Relaxed structures: PtGe2

Superlattices of PtGe2 and NiGe2 were built with (001) interfaces. Each has n planes of Pt and then n of Ni, and n was varied. Each stands free: its atoms and lattice relaxed, so the two kinds of layer share one in-plane lattice. The two pure crystals are given unstrained, in the same structure.

PtGe2 (Pnnm), relaxed in SG4 (VASP):
{"group": "Pnnm", "cell": {"a": 5.784, "b": 6.196, "c": 2.893}, "sites": [["Ge", "4g", 0.1659, 0.3716, 0], ["Pt", "2a", 0, 0, 0]]}

PtGe2 (Pnnm), relaxed in r2SCAN+rVV10 (our DFT code):
{"group": "Pnnm", "cell": {"a": 5.763, "b": 6.203, "c": 2.937}, "sites": [["Ge", "4g", 0.1673, 0.3734, 0], ["Pt", "2a", 0, 0, 0]]}

PtGe2 (Pnnm), relaxed in HISS (our DFT code):
{"group": "Pnnm", "cell": {"a": 5.773, "b": 6.187, "c": 2.897}, "sites": [["Ge", "4g", 0.1661, 0.3736, 0], ["Pt", "2a", 0, 0, 0]]}

NiPtGe4 (P2/m), 1 + 1 superlattice, relaxed in PBEsol (our DFT code):
{"group": "P2/m", "cell": {"a": 5.699, "b": 2.843, "c": 6.018, "beta": 90.24}, "sites": [["Ge", "2m", 0.1628, 0, 0.6412], ["Ge", "2n", 0.3152, 0.5, 0.117], ["Ni", "1a", 0, 0, 0], ["Pt", "1h", 0.5, 0.5, 0.5]]}

NiPtGe4 (P2/m), 1 + 1 superlattice, relaxed in SG4 (VASP):
{"group": "P2/m", "cell": {"a": 5.712, "b": 2.821, "c": 6.004, "beta": 90.25}, "sites": [["Ge", "2m", 0.1622, 0, 0.6411], ["Ge", "2n", 0.3161, 0.5, 0.1172], ["Ni", "1a", 0, 0, 0], ["Pt", "1h", 0.5, 0.5, 0.5]]}

NiPtGe4 (P2/m), 1 + 1 superlattice, relaxed in r2SCAN+rVV10 (our DFT code):
{"group": "P2/m", "cell": {"a": 5.698, "b": 2.851, "c": 6.022, "beta": 90.22}, "sites": [["Ge", "2m", 0.1627, 0, 0.6392], ["Ge", "2n", 0.3155, 0.5, 0.1151], ["Ni", "1a", 0, 0, 0], ["Pt", "1h", 0.5, 0.5, 0.5]]}

NiPtGe4 (P2/m), 1 + 1 superlattice, relaxed in HSE06 (our DFT code):
{"group": "P2/m", "cell": {"a": 5.748, "b": 2.843, "c": 5.997, "beta": 90.19}, "sites": [["Ge", "2m", 0.1641, 0, 0.6383], ["Ge", "2n", 0.315, 0.5, 0.114], ["Ni", "1a", 0, 0, 0], ["Pt", "1h", 0.5, 0.5, 0.5]]}

NiPtGe4 (P2/m), 1 + 1 superlattice, relaxed in HISS (our DFT code):
{"group": "P2/m", "cell": {"a": 5.719, "b": 2.822, "c": 5.973, "beta": 90.14}, "sites": [["Ge", "2m", 0.1634, 0, 0.6378], ["Ge", "2n", 0.3155, 0.5, 0.1129], ["Ni", "1a", 0, 0, 0], ["Pt", "1h", 0.5, 0.5, 0.5]]}

NiPtGe4 (P21212), 2 + 2 superlattice, relaxed in PBEsol (our DFT code):
{"group": "P2_12_12", "cell": {"a": 5.714, "b": 5.984, "c": 5.737}, "sites": [["Ge", "4c", 0.1709, 0.3637, 0.8869], ["Ge", "4c", 0.1813, 0.3812, 0.3603], ["Ni", "2a", 0, 0, 0.8823], ["Pt", "2a", 0, 0, 0.3685]]}

NiPtGe4 (P21212), 2 + 2 superlattice, relaxed in SG4 (VASP):
{"group": "P2_12_12", "cell": {"a": 5.727, "b": 5.975, "c": 5.686}, "sites": [["Ge", "4c", 0.1702, 0.3636, 0.8859], ["Ge", "4c", 0.1799, 0.3808, 0.3612], ["Ni", "2a", 0, 0, 0.8814], ["Pt", "2a", 0, 0, 0.3692]]}

NiPtGe4 (P21212), 2 + 2 superlattice, relaxed in r2SCAN+rVV10 (our DFT code):
{"group": "P2_12_12", "cell": {"a": 5.701, "b": 5.997, "c": 5.76}, "sites": [["Ge", "4c", 0.1707, 0.3658, 0.8877], ["Ge", "4c", 0.1809, 0.3821, 0.3598], ["Ni", "2a", 0, 0, 0.8821], ["Pt", "2a", 0, 0, 0.3689]]}

NiPtGe4 (P21212), 2 + 2 superlattice, relaxed in HSE06 (our DFT code):
{"group": "P2_12_12", "cell": {"a": 5.738, "b": 5.98, "c": 5.756}, "sites": [["Ge", "4c", 0.1719, 0.3659, 0.8879], ["Ge", "4c", 0.1816, 0.3824, 0.3612], ["Ni", "2a", 0, 0, 0.8814], ["Pt", "2a", 0, 0, 0.3685]]}

NiPtGe4 (P21212), 2 + 2 superlattice, relaxed in HISS (our DFT code):
{"group": "P2_12_12", "cell": {"a": 5.714, "b": 5.947, "c": 5.724}, "sites": [["Ge", "4c", 0.1718, 0.3672, 0.8888], ["Ge", "4c", 0.1812, 0.3836, 0.3612], ["Ni", "2a", 0, 0, 0.8809], ["Pt", "2a", 0, 0, 0.3686]]}

NiGe2 (Pnnm), relaxed in PBEsol (our DFT code):
{"group": "Pnnm", "cell": {"a": 5.671, "b": 5.748, "c": 2.778}, "sites": [["Ge", "4g", 0.1841, 0.3729, 0], ["Ni", "2a", 0, 0, 0]]}

NiGe2 (Pnnm), relaxed in SG4 (VASP):
{"group": "Pnnm", "cell": {"a": 5.687, "b": 5.731, "c": 2.762}, "sites": [["Ge", "4g", 0.1835, 0.3732, 0], ["Ni", "2a", 0, 0, 0]]}

NiGe2 (Pnnm), relaxed in r2SCAN+rVV10 (our DFT code):
{"group": "Pnnm", "cell": {"a": 5.672, "b": 5.772, "c": 2.778}, "sites": [["Ge", "4g", 0.1832, 0.375, 0], ["Ni", "2a", 0, 0, 0]]}

NiGe2 (Pnnm), relaxed in HSE06 (our DFT code):
{"group": "Pnnm", "cell": {"a": 5.703, "b": 5.724, "c": 2.794}, "sites": [["Ge", "4g", 0.1222, 0.6858, 0.5], ["Ni", "2a", 0, 0, 0]]}

NiGe2 (Pnnm), relaxed in HISS (our DFT code):
{"group": "Pnnm", "cell": {"a": 5.655, "b": 5.702, "c": 2.781}, "sites": [["Ge", "4g", 0.1199, 0.686, 0.5], ["Ni", "2a", 0, 0, 0]]}
